Relaxed structures: Pd4NiCu3

In Pd4NiCu3, one Cu atom in 12 (site 2 of 3) was replaced by Li or Co. All runs used one cell of 32 atoms, in which the atoms and the lattice relaxed.

Pd4NiCu3 (P4/mmm), spin-polarized, relaxed in r2SCAN:
{"group": "P4/mmm", "cell": {"a": 4.152, "c": 6.11}, "sites": [["Cu", "1b", 0, 0, 0.5], ["Cu", "1c", 0.5, 0.5, 0], ["Cu", "1d", 0.5, 0.5, 0.5], ["Ni", "1a", 0, 0, 0], ["Pd", "4i", 0, 0.5, 0.2481]]}

Li substituting for Cu (site 2 of 3) in Pd4NiCu3 (P4/mmm), 1 in 12, spin-polarized, relaxed in r2SCAN:
{"group": "I4/mmm", "cell": {"a": 8.28, "c": 12.268}, "sites": [["Cu", "2a", 0, 0, 0], ["Cu", "4c", 0, 0.5, 0], ["Cu", "4d", 0, 0.5, 0.25], ["Cu", "4e", 0, 0, 0.2501], ["Cu", "8f", 0.25, 0.25, 0.25], ["Li", "2b", 0, 0, 0.5], ["Ni", "8h", 0.2491, 0.2491, 0], ["Pd", "16n", 0, 0.2492, 0.3767], ["Pd", "16n", 0, 0.2501, 0.1243]]}

Li substituting for Cu (site 2 of 3) in Pd4NiCu3 (P4/mmm), 1 in 12, spin-polarized, relaxed in PBEsol:
{"group": "I4/mmm", "cell": {"a": 8.249, "c": 12.117}, "sites": [["Cu", "2b", 0, 0, 0.5], ["Cu", "4c", 0, 0.5, 0], ["Cu", "4d", 0, 0.5, 0.25], ["Cu", "4e", 0, 0, 0.2499], ["Cu", "8f", 0.25, 0.25, 0.25], ["Li", "2a", 0, 0, 0], ["Ni", "8h", 0.2487, 0.2487, 0.5], ["Pd", "16n", 0, 0.249, 0.1232], ["Pd", "16n", 0, 0.2501, 0.3755]]}

Co substituting for Cu (site 2 of 3) in Pd4NiCu3 (P4/mmm), 1 in 12, spin-polarized, relaxed in r2SCAN:
{"group": "I4/mmm", "cell": {"a": 8.346, "c": 12.11}, "sites": [["Co", "2a", 0, 0, 0], ["Cu", "2b", 0, 0, 0.5], ["Cu", "4c", 0, 0.5, 0], ["Cu", "4d", 0, 0.5, 0.25], ["Cu", "4e", 0, 0, 0.2505], ["Cu", "8f", 0.25, 0.25, 0.25], ["Ni", "8h", 0.2497, 0.2497, 0.5], ["Pd", "16n", 0, 0.2499, 0.124], ["Pd", "16n", 0, 0.2501, 0.3759]]}

Co substituting for Cu (site 2 of 3) in Pd4NiCu3 (P4/mmm), 1 in 12, spin-polarized, relaxed in PBEsol:
{"group": "I4/mmm", "cell": {"a": 8.223, "c": 12.216}, "sites": [["Co", "2b", 0, 0, 0.5], ["Cu", "2a", 0, 0, 0], ["Cu", "4c", 0, 0.5, 0], ["Cu", "4d", 0, 0.5, 0.25], ["Cu", "4e", 0, 0, 0.2487], ["Cu", "8f", 0.25, 0.25, 0.25], ["Ni", "8h", 0.2482, 0.2482, 0.5], ["Pd", "16n", 0, 0.2489, 0.3755], ["Pd", "16n", 0, 0.2503, 0.1235]]}
